Relaxed structures: Ta4WC2N3

One point defect at a time was put into Ta4WC2N3: N-on-C antisite (site 2 of 2); Ta vacancy (next to 3 C and 3 N). The perfect cell has 30 atoms. Its lattice was held, and the atoms relaxed.

Ta4WC2N3 (Cm), relaxed in r2SCAN+D3(BJ)-ATM:
{"group": "Cm", "cell": {"a": 12.539, "b": 2.951, "c": 5.857, "beta": 95.28}, "sites": [["C", "2a", 0.0354, 0.5, 0.1376], ["C", "2a", 0.2331, 0.5, 0.9365], ["N", "2a", 0.1349, 0, 0.5291], ["N", "2a", 0.3312, 0, 0.3357], ["N", "2a", 0.4328, 0.5, 0.73], ["Ta", "2a", 0.0002, 0.5, 0.4978], ["Ta", "2a", 0.1004, 0, 0.9027], ["Ta", "2a", 0.299, 0, 0.6992], ["Ta", "2a", 0.4004, 0.5, 0.1001], ["W", "2a", 0.1995, 0.5, 0.298]]}

A neutral N-on-C antisite (site 2 of 2) in Ta4WC2N3 (Cm), 30-atom cell, relaxed in r2SCAN:
30
Lattice="0.5641 -2.9567 -5.8395 6.2798 4.4351 0.027 6.2798 -4.4351 0.027" pbc="T T T"
Ta 5.529 -4.434 -5.236
Ta 11.808 -2.959 -5.208
Ta 5.534 -1.478 -5.235
N 7.204 -5.914 -5.013
C 7.21 -2.965 -5.009
C 7.209 0.009 -5.009
W 9.182 -2.959 -4.062
W 2.913 -1.479 -4.087
W 9.182 0.002 -4.063
N 4.531 -2.953 -3.861
N 4.531 -0.004 -3.861
N 10.821 -1.478 -3.838
Ta 6.562 -5.913 -2.901
Ta 6.567 -2.957 -2.905
Ta 6.567 0 -2.903
N 8.237 -4.443 -2.719
N 8.24 -1.477 -2.713
N 8.239 1.484 -2.724
Ta 3.924 -2.956 -1.74
Ta 10.206 -1.477 -1.71
Ta 3.925 -0.001 -1.737
N 5.593 1.485 -1.553
N 5.595 -4.434 -1.545
N 5.592 -1.486 -1.544
Ta 1.319 -0.002 -0.568
Ta 7.6 -1.479 -0.538
Ta 7.595 1.481 -0.539
C 2.961 -1.472 -0.359
C 2.955 1.478 -0.355
C 9.241 -0.005 -0.331

A neutral N-on-C antisite (site 2 of 2) in Ta4WC2N3 (Cm), 30-atom cell, relaxed in PBEsol:
30
Lattice="0.5632 -2.9421 -5.8114 6.2527 4.4132 0.0251 6.2527 -4.4132 0.0251" pbc="T T T"
Ta 5.507 -4.412 -5.212
Ta 11.76 -2.944 -5.186
Ta 5.512 -1.471 -5.21
N 7.176 -5.885 -4.99
C 7.181 -2.95 -4.986
C 7.18 0.007 -4.986
W 2.9 -1.472 -4.068
W 9.144 -2.944 -4.044
W 9.144 0.002 -4.045
N 4.513 -2.938 -3.848
N 10.775 -1.471 -3.826
N 4.513 -0.004 -3.848
Ta 6.534 -5.883 -2.888
Ta 6.538 -2.943 -2.89
Ta 6.538 0 -2.888
N 8.201 -4.421 -2.708
N 8.204 -1.469 -2.704
N 8.203 1.477 -2.714
Ta 3.909 -2.942 -1.733
Ta 10.164 -1.47 -1.705
Ta 3.91 -0.001 -1.731
N 5.571 -4.413 -1.537
N 5.567 -1.477 -1.536
N 5.568 1.477 -1.545
Ta 1.312 -0.001 -0.567
Ta 7.566 -1.472 -0.54
Ta 7.562 1.474 -0.541
C 2.95 -1.465 -0.356
C 2.945 1.47 -0.352
C 9.202 -0.005 -0.33

A neutral N-on-C antisite (site 2 of 2) in Ta4WC2N3 (Cm), 30-atom cell, relaxed in r2SCAN+D3(BJ)-ATM:
30
Lattice="0.5636 -2.9506 -5.8298 6.2696 4.4259 0.0265 6.2696 -4.4259 0.0265" pbc="T T T"
Ta 5.52 -4.424 -5.228
Ta 11.79 -2.953 -5.2
Ta 5.526 -1.475 -5.226
N 7.193 -5.901 -5.005
C 7.199 -2.959 -5.001
C 7.198 0.009 -5.001
W 9.168 -2.952 -4.055
W 2.908 -1.476 -4.08
W 9.167 0.002 -4.056
N 4.524 -2.947 -3.855
N 4.524 -0.004 -3.855
N 10.804 -1.475 -3.832
Ta 6.551 -5.9 -2.897
Ta 6.556 -2.951 -2.9
Ta 6.556 0 -2.898
N 8.224 -4.433 -2.714
N 8.227 -1.473 -2.709
N 8.226 1.481 -2.719
Ta 3.918 -2.95 -1.737
Ta 10.19 -1.474 -1.707
Ta 3.919 -0.001 -1.734
N 5.583 1.481 -1.551
N 5.586 -4.425 -1.543
N 5.583 -1.483 -1.542
Ta 1.316 -0.002 -0.567
Ta 7.588 -1.476 -0.538
Ta 7.582 1.478 -0.539
C 2.957 -1.469 -0.358
C 2.951 1.475 -0.355
C 9.226 -0.005 -0.331

A neutral Ta vacancy (next to 3 C and 3 N) in Ta4WC2N3 (Cm), 30-atom cell, relaxed in r2SCAN:
29
Lattice="0.5641 -2.9567 -5.8395 6.2798 4.4351 0.027 6.2798 -4.4351 0.027" pbc="T T T"
Ta 5.551 -4.422 -5.198
Ta 11.839 -2.972 -5.181
C 7.223 -5.912 -5.032
C 7.241 -3.06 -4.96
C 7.255 0.102 -4.97
W 3.002 -1.478 -4.118
W 9.185 -2.965 -4.048
W 9.184 0.011 -4.045
N 4.502 -3.053 -3.778
N 10.836 -1.478 -3.847
N 4.495 0.081 -3.8
Ta 6.534 -2.986 -2.954
Ta 0.31 -1.484 -2.956
Ta 6.545 0.033 -2.961
N 8.264 -4.442 -2.719
N 8.238 -1.47 -2.725
N 8.236 1.476 -2.701
Ta 3.892 -2.967 -1.71
Ta 10.209 -1.518 -1.712
Ta 3.933 0.052 -1.742
N 5.618 1.478 -1.692
N 5.582 -1.467 -1.577
N 5.585 -4.443 -1.536
Ta 7.594 -1.482 -0.553
Ta 1.33 0.009 -0.568
Ta 7.454 1.478 -0.467
C 2.936 1.489 -0.428
C 2.954 -1.475 -0.35
C 9.231 -0.007 -0.329

A neutral Ta vacancy (next to 3 C and 3 N) in Ta4WC2N3 (Cm), 30-atom cell, relaxed in PBEsol:
29
Lattice="0.5632 -2.9421 -5.8114 6.2527 4.4132 0.0251 6.2527 -4.4132 0.0251" pbc="T T T"
Ta 5.525 -4.391 -5.179
Ta 11.785 -2.967 -5.163
C 7.196 -5.883 -5.007
C 7.214 -3.048 -4.938
C 7.227 0.105 -4.949
W 2.987 -1.47 -4.095
W 9.148 -2.948 -4.028
W 9.146 0.009 -4.027
N 4.482 -3.035 -3.766
N 10.79 -1.471 -3.837
N 4.476 0.079 -3.786
Ta 6.505 -2.961 -2.939
Ta 0.306 -1.475 -2.944
Ta 6.514 0.02 -2.949
N 8.231 -4.421 -2.711
N 8.208 -1.463 -2.713
N 8.199 1.469 -2.693
Ta 3.878 -2.953 -1.702
Ta 10.174 -1.508 -1.699
Ta 3.922 0.049 -1.724
N 5.593 1.47 -1.688
N 5.556 -1.465 -1.563
N 5.562 -4.414 -1.533
Ta 7.562 -1.476 -0.556
Ta 1.323 0.01 -0.572
Ta 7.423 1.47 -0.474
C 2.931 1.482 -0.416
C 2.934 -1.473 -0.347
C 9.187 -0.002 -0.327

A neutral Ta vacancy (next to 3 C and 3 N) in Ta4WC2N3 (Cm), 30-atom cell, relaxed in r2SCAN+D3(BJ)-ATM:
29
Lattice="0.5636 -2.9506 -5.8298 6.2696 4.4259 0.0265 6.2696 -4.4259 0.0265" pbc="T T T"
Ta 5.542 -4.412 -5.191
Ta 11.82 -2.968 -5.173
C 7.212 -5.9 -5.024
C 7.228 -3.052 -4.953
C 7.243 0.099 -4.963
W 2.998 -1.475 -4.112
W 9.171 -2.959 -4.042
W 9.17 0.011 -4.039
N 4.496 -3.045 -3.773
N 10.818 -1.476 -3.842
N 4.49 0.08 -3.795
Ta 6.523 -2.978 -2.951
Ta 0.31 -1.481 -2.952
Ta 6.534 0.031 -2.957
N 8.25 -4.432 -2.715
N 8.225 -1.467 -2.721
N 8.223 1.473 -2.698
Ta 3.886 -2.961 -1.707
Ta 10.194 -1.514 -1.708
Ta 3.927 0.052 -1.737
N 5.608 1.475 -1.688
N 5.572 -1.465 -1.574
N 5.576 -4.433 -1.535
Ta 7.581 -1.478 -0.554
Ta 1.328 0.009 -0.568
Ta 7.441 1.475 -0.467
C 2.935 1.487 -0.424
C 2.948 -1.473 -0.35
C 9.216 -0.007 -0.329
